Relaxed structures: Sr2PtAl

Biaxial strain was applied to Sr2PtAl in the (0001) plane. Positive strain is tensile. The atoms and the rest of the lattice relaxed, so that the only stress is the imposed one.

Sr2PtAl (R3m), relaxed in mBEEF (VASP):
{"group": "R3m", "cell": {"a": 4.322, "c": 25.196}, "sites": [["Al", "3a", 0, 0, 0.7545], ["Pt", "3a", 0, 0, 0.421], ["Sr", "3a", 0, 0, 0.0009], ["Sr", "3a", 0, 0, 0.1746]]}

Sr2PtAl (R3m), relaxed in HSE06 (our DFT code):
{"group": "R3m", "cell": {"a": 4.368, "c": 24.929}, "sites": [["Al", "3a", 0, 0, 0.7545], ["Pt", "3a", 0, 0, 0.421], ["Sr", "3a", 0, 0, 0.0021], ["Sr", "3a", 0, 0, 0.1735]]}

Sr2PtAl (R3m), -1.2% biaxial strain in the (0001) plane, relaxed in r2SCAN (our DFT code):
{"group": "R3m", "cell": {"a": 4.283, "c": 25.352}, "sites": [["Al", "3a", 0, 0, 0.2455], ["Pt", "3a", 0, 0, 0.579], ["Sr", "3a", 0, 0, 0.8245], ["Sr", "3a", 0, 0, 0.9999]]}

Sr2PtAl (R3m), -1.2% biaxial strain in the (0001) plane, relaxed in PBEsol (our DFT code):
{"group": "R3m", "cell": {"a": 4.277, "c": 24.592}, "sites": [["Al", "3a", 0, 0, 0.7545], ["Pt", "3a", 0, 0, 0.421], ["Sr", "3a", 0, 0, 0.0002], ["Sr", "3a", 0, 0, 0.1754]]}

Sr2PtAl (R3m), -1.2% biaxial strain in the (0001) plane, relaxed in mBEEF (VASP):
{"group": "R3m", "cell": {"a": 4.27, "c": 25.423}, "sites": [["Al", "3a", 0, 0, 0.2455], ["Pt", "3a", 0, 0, 0.579], ["Sr", "3a", 0, 0, 0.0001], ["Sr", "3a", 0, 0, 0.8243]]}

Sr2PtAl (R3m), -1.2% biaxial strain in the (0001) plane, relaxed in HSE06 (our DFT code):
{"group": "R3m", "cell": {"a": 4.317, "c": 25.131}, "sites": [["Al", "3a", 0, 0, 0.2455], ["Pt", "3a", 0, 0, 0.579], ["Sr", "3a", 0, 0, 0.8255], ["Sr", "3a", 0, 0, 0.9989]]}

Sr2PtAl (R3m), +1.2% biaxial strain in the (0001) plane, relaxed in r2SCAN (our DFT code):
{"group": "R3m", "cell": {"a": 4.387, "c": 24.879}, "sites": [["Al", "3a", 0, 0, 0.7545], ["Pt", "3a", 0, 0, 0.421], ["Sr", "3a", 0, 0, 0.0021], ["Sr", "3a", 0, 0, 0.1735]]}

Sr2PtAl (R3m), +1.2% biaxial strain in the (0001) plane, relaxed in PBEsol (our DFT code):
{"group": "R3m", "cell": {"a": 4.381, "c": 23.958}, "sites": [["Al", "3a", 0, 0, 0.7545], ["Pt", "3a", 0, 0, 0.421], ["Sr", "3a", 0, 0, 0.0017], ["Sr", "3a", 0, 0, 0.1739]]}

Sr2PtAl (R3m), +1.2% biaxial strain in the (0001) plane, relaxed in mBEEF (VASP):
{"group": "R3m", "cell": {"a": 4.374, "c": 24.961}, "sites": [["Al", "3a", 0, 0, 0.7545], ["Pt", "3a", 0, 0, 0.421], ["Sr", "3a", 0, 0, 0.0019], ["Sr", "3a", 0, 0, 0.1737]]}

Sr2PtAl (R3m), +1.2% biaxial strain in the (0001) plane, relaxed in HSE06 (our DFT code):
{"group": "R3m", "cell": {"a": 4.422, "c": 24.696}, "sites": [["Al", "3a", 0, 0, 0.7545], ["Pt", "3a", 0, 0, 0.421], ["Sr", "3a", 0, 0, 0.0028], ["Sr", "3a", 0, 0, 0.1728]]}

Sr2PtAl (R3m), +2.4% biaxial strain in the (0001) plane, relaxed in r2SCAN (our DFT code):
{"group": "R3m", "cell": {"a": 4.439, "c": 24.583}, "sites": [["Al", "3a", 0, 0, 0.2455], ["Pt", "3a", 0, 0, 0.579], ["Sr", "3a", 0, 0, 0.8273], ["Sr", "3a", 0, 0, 0.9971]]}

Sr2PtAl (R3m), +2.4% biaxial strain in the (0001) plane, relaxed in PBEsol (our DFT code):
{"group": "R3m", "cell": {"a": 4.433, "c": 23.651}, "sites": [["Al", "3a", 0, 0, 0.7545], ["Pt", "3a", 0, 0, 0.421], ["Sr", "3a", 0, 0, 0.0025], ["Sr", "3a", 0, 0, 0.1731]]}

Sr2PtAl (R3m), +2.4% biaxial strain in the (0001) plane, relaxed in mBEEF (VASP):
{"group": "R3m", "cell": {"a": 4.426, "c": 24.695}, "sites": [["Al", "3a", 0, 0, 0.2455], ["Pt", "3a", 0, 0, 0.579], ["Sr", "3a", 0, 0, 0.8272], ["Sr", "3a", 0, 0, 0.9972]]}

Sr2PtAl (R3m), +2.4% biaxial strain in the (0001) plane, relaxed in HSE06 (our DFT code):
{"group": "R3m", "cell": {"a": 4.474, "c": 24.345}, "sites": [["Al", "3a", 0, 0, 0.7545], ["Pt", "3a", 0, 0, 0.421], ["Sr", "3a", 0, 0, 0.0034], ["Sr", "3a", 0, 0, 0.1722]]}

Sr2PtAl (R3m), +2.4% biaxial strain in the (0001) plane, other dimensions held, relaxed in r2SCAN (our DFT code):
{"group": "R3m", "cell": {"a": 4.439, "c": 25.126}, "sites": [["Al", "3a", 0, 0, 0.2455], ["Pt", "3a", 0, 0, 0.579], ["Sr", "3a", 0, 0, 0.8286], ["Sr", "3a", 0, 0, 0.9958]]}

Sr2PtAl (R3m), +2.4% biaxial strain in the (0001) plane, other dimensions held, relaxed in PBEsol (our DFT code):
{"group": "R3m", "cell": {"a": 4.433, "c": 24.284}, "sites": [["Al", "3a", 0, 0, 0.7545], ["Pt", "3a", 0, 0, 0.421], ["Sr", "3a", 0, 0, 0.004], ["Sr", "3a", 0, 0, 0.1716]]}

Sr2PtAl (R3m), +2.4% biaxial strain in the (0001) plane, other dimensions held, relaxed in mBEEF (VASP):
{"group": "R3m", "cell": {"a": 4.426, "c": 25.195}, "sites": [["Al", "3a", 0, 0, 0.2455], ["Pt", "3a", 0, 0, 0.579], ["Sr", "3a", 0, 0, 0.8284], ["Sr", "3a", 0, 0, 0.996]]}

Sr2PtAl (R3m), +2.4% biaxial strain in the (0001) plane, other dimensions held, relaxed in HSE06 (our DFT code):
{"group": "R3m", "cell": {"a": 4.474, "c": 24.916}, "sites": [["Al", "3a", 0, 0, 0.7545], ["Pt", "3a", 0, 0, 0.421], ["Sr", "3a", 0, 0, 0.0047], ["Sr", "3a", 0, 0, 0.1709]]}
